Relaxed structures: Yb

Films of Yb with (001) faces were cut to different thicknesses. Each has the bulk's composition, and bare surfaces. The in-plane lattice was held at the bulk's, and all atoms relaxed.

Yb (Fm-3m), relaxed in r2SCAN (VASP):
{"group": "Fm-3m", "cell": {"a": 5.373}, "sites": [["Yb", "4a", 0, 0, 0]]}

The (001) surface of Yb (Fm-3m), 5.4 Å film, relaxed in r2SCAN (VASP):
2
Lattice="3.7993 0 0 0 3.7993 0 0 0 15.6862" pbc="T T F"
Yb 1.9 1.9 6.546
Yb 0 0 9.14

The (001) surface of Yb (Fm-3m), 10.7 Å film, relaxed in r2SCAN (VASP):
4
Lattice="3.7993 0 0 0 3.7993 0 0 0 21.0587" pbc="T T F"
Yb 1.9 1.9 6.461
Yb 0 0 9.17
Yb 1.9 1.9 11.889
Yb 0 0 14.598

The (001) surface of Yb (Fm-3m), 16.1 Å film, relaxed in r2SCAN (VASP):
6
Lattice="3.7993 0 0 0 3.7993 0 0 0 26.4312" pbc="T T F"
Yb 1.9 1.9 6.446
Yb 0 0 9.133
Yb 1.9 1.9 11.846
Yb 0 0 14.585
Yb 1.9 1.9 17.298
Yb 0 0 19.986

The (001) surface of Yb (Fm-3m), 21.5 Å film, relaxed in r2SCAN (VASP):
8
Lattice="3.7993 0 0 0 3.7993 0 0 0 31.8036" pbc="T T F"
Yb 1.9 1.9 6.449
Yb 0 0 9.133
Yb 1.9 1.9 11.84
Yb 0 0 14.556
Yb 1.9 1.9 17.248
Yb 0 0 19.964
Yb 1.9 1.9 22.67
Yb 0 0 25.354
